Crystal record: Ho3NiGe2 (Pnma)

The starting structure is Materials Project mp-1190282.

VASP relaxed the atoms and the lattice in PBE, with PBE PAW potentials (Ni_pv, Ge_d, Ho_3), a 520 eV cutoff, Gaussian smearing of 0.1 eV and 3×7×3 k-points along the computed cell's own vectors. The spins are collinear and spin–orbit coupling is left out, so no moment has an orbital part. An atom's moment is the part within a sphere round it, so the atoms' moments needn't add up to the cell's.

Computing times, on virtual CPUs of a shared Intel Xeon server
Method | k-points | Work | Runs | Total CPU time
PBE (VASP) | 3×7×3 | 1 cell of 24 atoms, relaxed | 4 | 9.6 h
A total includes any relaxation, mostly from another method's geometry, and further runs for band edges, spin states, other properties or references, whose cells and meshes can differ.

The 4f electrons of Ho are frozen in the core, as in Ho³⁺, so no computed moment includes theirs. By Hund's rules the free ion has 10 μB, from spin and orbit together, and a crystal's field can lower that. The PBE formation energy is against the pure elements, each relaxed by the same method, and has no fitted corrections. In a test on known compounds, such values lay typically 0.05 eV per atom from measured enthalpies, and over 0.18 in one case of ten. It doesn't show whether the crystal is stable against other compounds.

Net spin moment of the 24-atom cell, without the 4f electrons of Ho: PBE gives 0.01 μB
Formation energy: PBE gives −0.799 eV/atom
Volume: PBE gives 21.96 Å³ per atom

In PBE the state given has no atom with a moment of 0.1 μB or more, and no gap or one of under 0.1 eV. Its spins started with sizes of 1.5 μB on Ni. The crystal was first relaxed from a start with parallel spins, and two other patterns of signs were then tried at that geometry. Both ended with much the same moments as the first. An order that wasn't tried may lie lower. The relaxation kept the symmetry of the atoms and their starting spins. Any distortions of under 0.02 Å were then averaged out.

The crystal is orthorhombic, Pnma (No. 62), with a = 11.315 Å, b = 4.147 Å, c = 11.233 Å. These and the sites are of the conventional cell, and the computed one has 24 atoms.

Element | Site | Position | Spin moment in PBE, without the 4f electrons of Ho (μB)
Ni | 4c | 0.1300, 1/4, 0.1313 | 0.00
Ge | 4c | 0.0178, 3/4, 0.1870 | 0.00
Ge | 4c | 0.3083, 1/4, 0.0018 | 0.00
Ho | 4c | 0.3808, 1/4, 0.4417 | 0.00
Ho | 4c | 0.0564, 1/4, 0.3718 | 0.00
Ho | 4c | 0.2193, 1/4, 0.6966 | 0.00

The measured ordered moment of Ho is 9.1 μB at 2 K (Morozkin et al., 2014; it includes the orbital moment).